Relaxed structures: Ti2NbAl5

Shear strain was applied to Ti2NbAl5 between [100] and [001]. The strain is the decrease of the right angle between them, in hundredths of a radian. Indices refer to the conventional cell of the ordered crystal (I4/mmm). On the tetragonal axes of the simpler crystal in which Al and Nb aren't told apart, [001] is of the type <001> and [100] is of the type <110>. Only the atoms relaxed in the strained cells.

Ti2NbAl5 (I4/mmm), relaxed in PBEsol (VASP):
{"group": "I4/mmm", "cell": {"a": 3.913, "c": 16.375}, "sites": [["Al", "2b", 0, 0, 0.5], ["Al", "8g", 0, 0.5, 0.1275], ["Nb", "2a", 0, 0, 0], ["Ti", "4e", 0, 0, 0.2448]]}

Ti2NbAl5 (I4/mmm), +2.25% shear strain between [100] and [001], relaxed in r2SCAN (VASP):
{"group": "C2/m", "cell": {"a": 16.792, "b": 3.93, "c": 3.93, "beta": 102.24}, "sites": [["Al", "2d", 0, 0.5, 0.5], ["Al", "4i", 0.127, 0.5, 0.1281], ["Al", "4i", 0.1271, 0, 0.6294], ["Nb", "2a", 0, 0, 0], ["Ti", "4i", 0.2446, 0, 0.2447]]}

Ti2NbAl5 (I4/mmm), +2.25% shear strain between [100] and [001], relaxed in PBEsol (VASP):
{"group": "C2/m", "cell": {"a": 16.751, "b": 3.913, "c": 3.913, "beta": 102.22}, "sites": [["Al", "2d", 0, 0.5, 0.5], ["Al", "4i", 0.1275, 0.5, 0.1286], ["Al", "4i", 0.1275, 0, 0.6299], ["Nb", "2a", 0, 0, 0], ["Ti", "4i", 0.2448, 0, 0.2449]]}

Ti2NbAl5 (I4/mmm), +4.5% shear strain between [100] and [001], relaxed in r2SCAN (VASP):
{"group": "C2/m", "cell": {"a": 16.709, "b": 3.93, "c": 3.931, "beta": 101.01}, "sites": [["Al", "2d", 0, 0.5, 0.5], ["Al", "4i", 0.1271, 0.5, 0.1293], ["Al", "4i", 0.1271, 0, 0.6319], ["Nb", "2a", 0, 0, 0], ["Ti", "4i", 0.2446, 0, 0.2447]]}

Ti2NbAl5 (I4/mmm), +4.5% shear strain between [100] and [001], relaxed in PBEsol (VASP):
{"group": "C2/m", "cell": {"a": 16.668, "b": 3.913, "c": 3.914, "beta": 100.99}, "sites": [["Al", "2d", 0, 0.5, 0.5], ["Al", "4i", 0.1275, 0.5, 0.1297], ["Al", "4i", 0.1276, 0, 0.6324], ["Nb", "2a", 0, 0, 0], ["Ti", "4i", 0.2448, 0, 0.245]]}

Ti2NbAl5 (I4/mmm), +6.75% shear strain between [100] and [001], relaxed in r2SCAN (VASP):
{"group": "C2/m", "cell": {"a": 16.627, "b": 3.93, "c": 3.932, "beta": 99.78}, "sites": [["Al", "2d", 0, 0.5, 0.5], ["Al", "4i", 0.1271, 0.5, 0.1305], ["Al", "4i", 0.1272, 0, 0.6345], ["Nb", "2a", 0, 0, 0], ["Ti", "4i", 0.2445, 0, 0.2447]]}

Ti2NbAl5 (I4/mmm), +6.75% shear strain between [100] and [001], relaxed in PBEsol (VASP):
{"group": "C2/m", "cell": {"a": 16.587, "b": 3.913, "c": 3.915, "beta": 99.76}, "sites": [["Al", "2d", 0, 0.5, 0.5], ["Al", "4i", 0.1276, 0.5, 0.1309], ["Al", "4i", 0.1277, 0, 0.635], ["Nb", "2a", 0, 0, 0], ["Ti", "4i", 0.2447, 0, 0.245]]}
